Tetragonal TaCrIr6 from first principles

TaCrIr6 was built from VCrIr6 (P4/mmm) by replacing V by Ta.

We optimised the atoms and lattice with plane-wave r2SCAN in VASP, keeping the symmetry. We then ran LDA+SOC (VASP) on the result. For comparison we relaxed it with PBEsol (VASP) and the machine-learned potential SevenNet-l3i5.

Computing times, on virtual CPUs of a shared Intel Xeon server
Method | k-points | One run
r2SCAN (VASP) | 7×7×10 | not given
PBEsol (VASP) | 7×7×10 | not given
LDA+SOC (VASP) | 7×7×10 | not given
revTPSS (VASP) | 7×7×10 | not given
SevenNet-l3i5 | n/a | under 1 s on 1 CPU
PBEsol+DMFT (w2dynamics) | 10×8×8 | 7.4 min on 8 CPUs
One run is the wall time to compute the 8-atom cell from scratch, at fixed geometry with those k-points, plus any analysis of its bands, orbitals and charges, which differs between methods. DMFT's k-points and times are for primitive cells, which can have fewer atoms, and one run covers its bands and all the iterations of its loop.

r2SCAN tends to overstate a metal's moments. Optical values are for the mean permittivity over polarisations, from direct transitions, broadened by 0.1 eV or more, and lack excitons, local fields and phonons. They have a k-mesh of their own (10×10×14), which can leave them a few per cent off. Free electrons have Gaussian fillings of 0.2 eV here, and an assumed damping of 0.1 eV. In tests on known metals, the reflectance of orange or red light was typically 5 points off, but up to 30 in coloured ones such as copper and gold. In tests on known crystals, the index and extinction at 193 nm were typically 0.1 off, and at times 0.6. The density of states is a broadened average over interpolated bands, and can be 20% or more from the value at the Fermi level itself. Bulk TaCrIr6 was computed with parallel spins. At its relaxed geometry under PBEsol, one antiparallel start ends about 120 meV per magnetic atom higher, and no other order was tried. That test may not hold for r2SCAN, which finds much larger moments.

The crystal is tetragonal (P4/mmm). Its primitive cell in POSCAR format:
TaCrIr6
1.0
5.4693 0 0
0 5.4693 0
0 0 3.857
Ta Cr Ir
1 1 6
Direct
0 0 0
0.5 0.5 0
0 0.5 0
0.5 0 0
0.2545 0.2545 0.5
0.7455 0.7455 0.5
0.7455 0.2545 0.5
0.2545 0.7455 0.5

Property | r2SCAN | PBEsol | LDA+SOC | SevenNet-l3i5
Formation energy (eV/atom) | −0.461 | −0.416 | n/a | −0.451
Spin moment per atom (μB) | 0.20 | 0.15 | 0.14 | n/a
Volume per atom (Å³) | 14.42 | 14.12 | n/a | 14.54
Reflectance at 589 nm (%) | 57.9 | 63.4 | n/a | n/a
Refractive index at 589 nm | 4.76 | 4.43 | n/a | n/a
Extinction coefficient at 193 nm | 2.40 | 2.34 | n/a | n/a
Bulk modulus (GPa) | n/a | n/a | n/a | 323
Density of states at E_F (states/eV per atom) | 0.62 | 0.65 | 0.72 | n/a

It has no band gap in r2SCAN, and the states at the Fermi level are mainly Ir d and Cr d. Dynamical mean-field theory (PBEsol+DMFT in w2dynamics; U = 4.5 eV and J = 0.7 eV on Cr d) describes the paramagnet at 600 K. Such results depend on U and J. The paramagnet is a metal whose quasiparticles are damped, so its mass enhancement is rough. It has a mass enhancement of 1.9 and unscreened d moments of up to 1.4 μB.

At 0 K, SevenNet-l3i5 finds no imaginary vibration in a supercell of 64 atoms.